Crystal record: Sb4BNAs4 (I-4)

Sb4BNAs4 was built from In4GaNAs4 (I-4; itself made from InAs by substitution) by replacing In by Sb, then replacing Ga by B.

How was it computed?
Structure relaxed by r2SCAN in our DFT code. Relaxed separately: the hybrid HSE06 (our DFT code), PBEsol (our DFT code) and the machine-learned potential MACE-MPA-0.

Computing times, on virtual CPUs of a shared AMD EPYC server
Method | k-points | One run
r2SCAN (our DFT code) | 6×6×6 | 1.7 min on 1 CPU
PBEsol (our DFT code) | 6×6×6 | 54 s on 1 CPU
r2SCAN+rVV10 (VASP) | 6×6×6 | not given
HSE06 (our DFT code) | 6×6×6 | 66 s on 8 CPUs
MACE-MPA-0 | n/a | under 1 s on 1 CPU
One run is the wall time to compute the 10-atom cell from scratch, at fixed geometry with those k-points, plus any analysis of its bands, orbitals and charges, which differs between methods.

Spin-orbit coupling is left out of the properties listed below, though the crystal holds Sb. The density of states is a broadened average over interpolated bands, and can be 20% or more from the value at the Fermi level itself.

Where are the atoms?
Tetragonal, I-4 (No. 82), with a = 7.839 Å, c = 7.346 Å
N 2b (0, 0, 1/2)
B 2d (1/2, 0, 1/4)
As 8g (0.286, 0.069, 0.103)
Sb 8g (0.079, 0.229, 0.342)

What does the calculation predict?
Property | r2SCAN | HSE06 | PBEsol | MACE-MPA-0
Band gap (eV) | 0.02 | 0.18 | 0.00 | n/a
Formation energy (eV/atom) | 0.271 | 0.294 | 0.260 | 0.262
Volume per atom (Å³) | 22.57 | 22.12 | 21.63 | 23.96
Bulk modulus (GPa) | n/a | n/a | 56 | 30
Density of states at E_F (states/eV per atom) | n/a | n/a | 0.06 | n/a
Shear modulus (GPa) | n/a | n/a | 23 | 3
Debye temperature from elasticity (K) | n/a | n/a | 229 | 89
Highest phonon at Γ (cm⁻¹) | 609 | 632 | 607 | 459

What is known of its stability?
At 0 K, r2SCAN finds no imaginary vibration at the zone centre. In r2SCAN it is unstable against its elements.